Relaxed structures: Ti4V3MoN4

Biaxial strain was applied to Ti4V3MoN4 in the (010) plane. Positive strain is tensile. Indices refer to the conventional cell of the ordered crystal (Pmm2). The atoms and the rest of the lattice relaxed, so that the only stress is the imposed one.

Ti4V3MoN4 (Pmm2), -3% biaxial strain in the (010) plane, relaxed in PBEsol (Quantum ESPRESSO):
{"group": "Pmm2", "cell": {"a": 3.809, "b": 4.254, "c": 8.265}, "sites": [["Mo", "1d", 0.5, 0.5, 0.7347], ["N", "1a", 0, 0, 0.9967], ["N", "1b", 0, 0.5, 0.7566], ["N", "1c", 0.5, 0, 0.2534], ["N", "1d", 0.5, 0.5, 0.4897], ["Ti", "1a", 0, 0, 0.7577], ["Ti", "1b", 0, 0.5, 0.999], ["Ti", "1c", 0.5, 0, 0.4929], ["Ti", "1d", 0.5, 0.5, 0.2529], ["V", "1a", 0, 0, 0.2304], ["V", "1b", 0, 0.5, 0.5169], ["V", "1c", 0.5, 0, 0.0189]]}

Ti4V3MoN4 (Pmm2), -1.5% biaxial strain in the (010) plane, relaxed in PBEsol (Quantum ESPRESSO):
{"group": "Pmm2", "cell": {"a": 3.868, "b": 4.221, "c": 8.392}, "sites": [["Mo", "1d", 0.5, 0.5, 0.7327], ["N", "1a", 0, 0, 0.9973], ["N", "1b", 0, 0.5, 0.7558], ["N", "1c", 0.5, 0, 0.2527], ["N", "1d", 0.5, 0.5, 0.4904], ["Ti", "1a", 0, 0, 0.7603], ["Ti", "1b", 0, 0.5, 0.9965], ["Ti", "1c", 0.5, 0, 0.4907], ["Ti", "1d", 0.5, 0.5, 0.2553], ["V", "1a", 0, 0, 0.2282], ["V", "1b", 0, 0.5, 0.5194], ["V", "1c", 0.5, 0, 0.0208]]}

Ti4V3MoN4 (Pmm2), +1.5% biaxial strain in the (010) plane, relaxed in PBEsol (Quantum ESPRESSO):
{"group": "Pmm2", "cell": {"a": 3.986, "b": 4.16, "c": 8.648}, "sites": [["Mo", "1d", 0.5, 0.5, 0.7285], ["N", "1a", 0, 0, 0.9983], ["N", "1b", 0, 0.5, 0.7546], ["N", "1c", 0.5, 0, 0.2513], ["N", "1d", 0.5, 0.5, 0.4917], ["Ti", "1a", 0, 0, 0.7655], ["Ti", "1b", 0, 0.5, 0.9909], ["Ti", "1c", 0.5, 0, 0.486], ["Ti", "1d", 0.5, 0.5, 0.2604], ["V", "1a", 0, 0, 0.2235], ["V", "1b", 0, 0.5, 0.5246], ["V", "1c", 0.5, 0, 0.0247]]}

Ti4V3MoN4 (Pmm2), +3% biaxial strain in the (010) plane, relaxed in PBEsol (Quantum ESPRESSO):
{"group": "Pmm2", "cell": {"a": 4.044, "b": 4.132, "c": 8.776}, "sites": [["Mo", "1d", 0.5, 0.5, 0.7265], ["N", "1a", 0, 0, 0.9988], ["N", "1b", 0, 0.5, 0.7541], ["N", "1c", 0.5, 0, 0.2507], ["N", "1d", 0.5, 0.5, 0.4923], ["Ti", "1a", 0, 0, 0.768], ["Ti", "1b", 0, 0.5, 0.9879], ["Ti", "1c", 0.5, 0, 0.4836], ["Ti", "1d", 0.5, 0.5, 0.2631], ["V", "1a", 0, 0, 0.2213], ["V", "1b", 0, 0.5, 0.5271], ["V", "1c", 0.5, 0, 0.0265]]}

Ti4V3MoN4 (Pmm2), +3% biaxial strain in the (010) plane, other dimensions held, relaxed in PBEsol (Quantum ESPRESSO):
{"group": "Pmm2", "cell": {"a": 4.044, "b": 4.189, "c": 8.776}, "sites": [["Mo", "1d", 0.5, 0.5, 0.7256], ["N", "1a", 0, 0, 0.9984], ["N", "1b", 0, 0.5, 0.7547], ["N", "1c", 0.5, 0, 0.2511], ["N", "1d", 0.5, 0.5, 0.4918], ["Ti", "1a", 0, 0, 0.768], ["Ti", "1b", 0, 0.5, 0.9881], ["Ti", "1c", 0.5, 0, 0.4836], ["Ti", "1d", 0.5, 0.5, 0.263], ["V", "1a", 0, 0, 0.2206], ["V", "1b", 0, 0.5, 0.5278], ["V", "1c", 0.5, 0, 0.0272]]}
